Computed properties of TaSbO5 (P4/nmm)

TaSbO5 was derived from TaPO5 (P4/n) by replacing P by Sb.

The geometry is from HSE06 (our DFT code, 420 eV cutoff) under symmetry constraints. Single-point runs followed with the hybrid HISS+SOC (our DFT code). Values from r2SCAN (our DFT code) and the machine-learned potential MACE-MPA-0 follow a separate relaxation.

Computing times, on virtual CPUs of a shared AMD EPYC server
Method | k-points | One run
HSE06 (our DFT code) | 4×4×6 | 1.9 min on 2 CPUs
HSE06 (VASP) | 3×3×4 | not given
r2SCAN (our DFT code) | 4×4×6 | 48 s on 1 CPU
rMS-RPBEl (VASP) | 4×4×6 | not given
mBJ (VASP) | 4×4×6 | not given
HISS+SOC (our DFT code) | 2×2×4 | 7.3 min on 2 CPUs
HSE06+BSE (VASP) | 4×4×6 | not given
MACE-MPA-0 | n/a | under 1 s on 1 CPU
One run is the wall time to compute the 14-atom cell from scratch, at fixed geometry with those k-points, plus any analysis of its bands, orbitals and charges, which differs between methods. Semilocal runs correct the energies, forces and stresses of HSE06 (VASP) for a coarse k-mesh, and a single run's time leaves them out. The time of a method with +BSE in its name includes its semilocal bands and screening, but not the run whose gap it borrows.

A machine-learned potential finds that this structure, once disturbed, distorts and gains at least 6 meV per atom. HISS is a doubly range-separated hybrid on PBE, with exact exchange only at middle range.

The crystal is tetragonal (P4/nmm). Its primitive cell in POSCAR format:
TaSbO5
1.0
7.063 0 0
0 7.063 0
0 0 3.9255
O Sb Ta
10 2 2
Direct
0.5 0 0.753
0 0.5 0.247
0.2803 0.5 0.7417
0.2197 0 0.2583
0 0.7803 0.7417
0.5 0.7197 0.2583
0.7197 0.5 0.7417
0.7803 0 0.2583
0 0.2197 0.7417
0.5 0.2803 0.2583
0.5 0.5 0
0 0 0
0.5 0 0.281
0 0.5 0.719

Ta has 6 O at 1.85 to 2.07 Å; Sb has 4 O at 1.85 Å.

Property | Method and value
Band gap (eV) | HSE06 gives 4.20, r2SCAN gives 2.96, HISS+SOC gives 5.18
Formation energy (eV/atom) | HSE06 gives −1.994, r2SCAN gives −2.128, MACE-MPA-0 gives −2.122
Volume per atom (Å³) | HSE06 gives 13.99, r2SCAN gives 13.97, MACE-MPA-0 gives 14.55
Bulk modulus (GPa) | MACE-MPA-0 gives 118
Harmonic-mean electron mass (m_e) | r2SCAN gives 0.439
Shear modulus (GPa) | MACE-MPA-0 gives 42
Debye temperature from elasticity (K) | MACE-MPA-0 gives 354

In HSE06 the gap is indirect. Excitons were added by the Bethe-Salpeter equation (HSE06+BSE, in VASP), on r2SCAN bands moved rigidly to the gap of HSE06. In tests, such excitons' binding energies lay 10 to 90% above those of published calculations. The ions are held still. In a polar crystal their screening weakens the real binding, at times severalfold if it is well under 1 eV. The equation's k-mesh and limited bands can put its refractive index 5% off, or 10% near the absorption edge. HSE06's gap is often 1 to 3 eV too narrow in a wide-gap crystal, and about 1 eV in a thin film, which puts the excitons too low by as much, and an index up to 15% too high. In HSE06+BSE, the lowest direct exciton's binding energy is 0.55 eV and the mean refractive index at 589 nm is 2.13. The binding energy counts from the smallest direct gap, and that exciton is dark or weak.

At 0 K, PBEsol in our DFT code finds it unstable, with imaginary vibration at the zone centre (down to 65i cm⁻¹).